Relaxed structures: VW3

Biaxial strain was applied to VW3 in the (010) plane. Positive strain is tensile. Indices refer to the conventional cell of the ordered crystal (Cmmm). On the cubic axes of the simpler crystal in which V and W aren't told apart, (010) is of the type {110}. The atoms and the rest of the lattice relaxed, so that the only stress is the imposed one.

VW3 (Cmmm), relaxed in r2SCAN (our DFT code):
{"group": "Cmmm", "cell": {"a": 3.127, "b": 4.463, "c": 8.75}, "sites": [["V", "2b", 0, 0.5, 0], ["W", "2c", 0, 0.5, 0.5], ["W", "4k", 0, 0, 0.2434]]}

VW3 (Cmmm), relaxed in optB88-vdW (VASP):
{"group": "Cmmm", "cell": {"a": 3.145, "b": 4.481, "c": 8.785}, "sites": [["V", "2b", 0, 0.5, 0], ["W", "2c", 0, 0.5, 0.5], ["W", "4k", 0, 0, 0.2426]]}

VW3 (Cmmm), relaxed in r2SCAN+SOC (our DFT code):
{"group": "Cmmm", "cell": {"a": 3.127, "b": 4.466, "c": 8.749}, "sites": [["V", "2b", 0, 0.5, 0], ["W", "2c", 0, 0.5, 0.5], ["W", "4k", 0, 0, 0.2434]]}

VW3 (Cmmm), relaxed in AM05 (SIESTA):
{"group": "Cmmm", "cell": {"a": 3.118, "b": 4.44, "c": 8.723}, "sites": [["V", "2b", 0, 0.5, 0], ["W", "2c", 0, 0.5, 0.5], ["W", "4k", 0, 0, 0.2432]]}

VW3 (Cmmm), +0.8% biaxial strain in the (010) plane, relaxed in r2SCAN (our DFT code):
{"group": "Cmmm", "cell": {"a": 3.152, "b": 4.429, "c": 8.82}, "sites": [["V", "2b", 0, 0.5, 0], ["W", "2c", 0, 0.5, 0.5], ["W", "4k", 0, 0, 0.2438]]}

VW3 (Cmmm), +0.8% biaxial strain in the (010) plane, relaxed in PBEsol (our DFT code):
{"group": "Cmmm", "cell": {"a": 3.139, "b": 4.404, "c": 8.775}, "sites": [["V", "2b", 0, 0.5, 0], ["W", "2c", 0, 0.5, 0.5], ["W", "4k", 0, 0, 0.2433]]}

VW3 (Cmmm), +0.8% biaxial strain in the (010) plane, relaxed in r2SCAN+SOC (our DFT code):
{"group": "Cmmm", "cell": {"a": 3.152, "b": 4.432, "c": 8.819}, "sites": [["V", "2b", 0, 0.5, 0], ["W", "2c", 0, 0.5, 0.5], ["W", "4k", 0, 0, 0.2437]]}

VW3 (Cmmm), +0.8% biaxial strain in the (010) plane, relaxed in AM05 (SIESTA):
{"group": "Cmmm", "cell": {"a": 3.143, "b": 4.407, "c": 8.793}, "sites": [["V", "2b", 0, 0.5, 0], ["W", "2c", 0, 0.5, 0.5], ["W", "4k", 0, 0, 0.2437]]}

VW3 (Cmmm), +1.6% biaxial strain in the (010) plane, relaxed in r2SCAN (our DFT code):
{"group": "Cmmm", "cell": {"a": 3.177, "b": 4.396, "c": 8.89}, "sites": [["V", "2b", 0, 0.5, 0], ["W", "2c", 0, 0.5, 0.5], ["W", "4k", 0, 0, 0.2441]]}

VW3 (Cmmm), +1.6% biaxial strain in the (010) plane, relaxed in PBEsol (our DFT code):
{"group": "Cmmm", "cell": {"a": 3.164, "b": 4.372, "c": 8.845}, "sites": [["V", "2b", 0, 0.5, 0], ["W", "2c", 0, 0.5, 0.5], ["W", "4k", 0, 0, 0.2437]]}

VW3 (Cmmm), +1.6% biaxial strain in the (010) plane, relaxed in r2SCAN+SOC (our DFT code):
{"group": "Cmmm", "cell": {"a": 3.177, "b": 4.399, "c": 8.889}, "sites": [["V", "2b", 0, 0.5, 0], ["W", "2c", 0, 0.5, 0.5], ["W", "4k", 0, 0, 0.2441]]}

VW3 (Cmmm), +1.6% biaxial strain in the (010) plane, relaxed in AM05 (SIESTA):
{"group": "Cmmm", "cell": {"a": 3.168, "b": 4.375, "c": 8.863}, "sites": [["V", "2b", 0, 0.5, 0], ["W", "2c", 0, 0.5, 0.5], ["W", "4k", 0, 0, 0.244]]}

VW3 (Cmmm), +2.4% biaxial strain in the (010) plane, relaxed in r2SCAN (our DFT code):
{"group": "Cmmm", "cell": {"a": 3.202, "b": 4.364, "c": 8.96}, "sites": [["V", "2b", 0, 0.5, 0], ["W", "2c", 0, 0.5, 0.5], ["W", "4k", 0, 0, 0.2443]]}

VW3 (Cmmm), +2.4% biaxial strain in the (010) plane, relaxed in PBEsol (our DFT code):
{"group": "Cmmm", "cell": {"a": 3.189, "b": 4.341, "c": 8.914}, "sites": [["V", "2b", 0, 0.5, 0], ["W", "2c", 0, 0.5, 0.5], ["W", "4k", 0, 0, 0.244]]}

VW3 (Cmmm), +2.4% biaxial strain in the (010) plane, relaxed in optB88-vdW (VASP):
{"group": "Cmmm", "cell": {"a": 3.22, "b": 4.383, "c": 8.996}, "sites": [["V", "2b", 0, 0.5, 0], ["W", "2c", 0, 0.5, 0.5], ["W", "4k", 0, 0, 0.2436]]}

VW3 (Cmmm), +2.4% biaxial strain in the (010) plane, relaxed in r2SCAN+SOC (our DFT code):
{"group": "Cmmm", "cell": {"a": 3.202, "b": 4.367, "c": 8.959}, "sites": [["V", "2b", 0, 0.5, 0], ["W", "2c", 0, 0.5, 0.5], ["W", "4k", 0, 0, 0.2444]]}

VW3 (Cmmm), +2.4% biaxial strain in the (010) plane, relaxed in AM05 (SIESTA):
{"group": "Cmmm", "cell": {"a": 3.193, "b": 4.344, "c": 8.933}, "sites": [["V", "2b", 0, 0.5, 0], ["W", "2c", 0, 0.5, 0.5], ["W", "4k", 0, 0, 0.2442]]}

VW3 (Cmmm), +2.4% biaxial strain in the (010) plane, other dimensions held, relaxed in r2SCAN (our DFT code):
{"group": "Cmmm", "cell": {"a": 3.202, "b": 4.463, "c": 8.96}, "sites": [["V", "2b", 0, 0.5, 0], ["W", "2c", 0, 0.5, 0.5], ["W", "4k", 0, 0, 0.2447]]}

VW3 (Cmmm), +2.4% biaxial strain in the (010) plane, other dimensions held, relaxed in PBEsol (our DFT code):
{"group": "Cmmm", "cell": {"a": 3.189, "b": 4.437, "c": 8.914}, "sites": [["V", "2b", 0, 0.5, 0], ["W", "2c", 0, 0.5, 0.5], ["W", "4k", 0, 0, 0.2443]]}

VW3 (Cmmm), +2.4% biaxial strain in the (010) plane, other dimensions held, relaxed in r2SCAN+SOC (our DFT code):
{"group": "Cmmm", "cell": {"a": 3.202, "b": 4.466, "c": 8.959}, "sites": [["V", "2b", 0, 0.5, 0], ["W", "2c", 0, 0.5, 0.5], ["W", "4k", 0, 0, 0.2447]]}

VW3 (Cmmm), +2.4% biaxial strain in the (010) plane, other dimensions held, relaxed in AM05 (SIESTA):
{"group": "Cmmm", "cell": {"a": 3.193, "b": 4.44, "c": 8.933}, "sites": [["V", "2b", 0, 0.5, 0], ["W", "2c", 0, 0.5, 0.5], ["W", "4k", 0, 0, 0.2447]]}
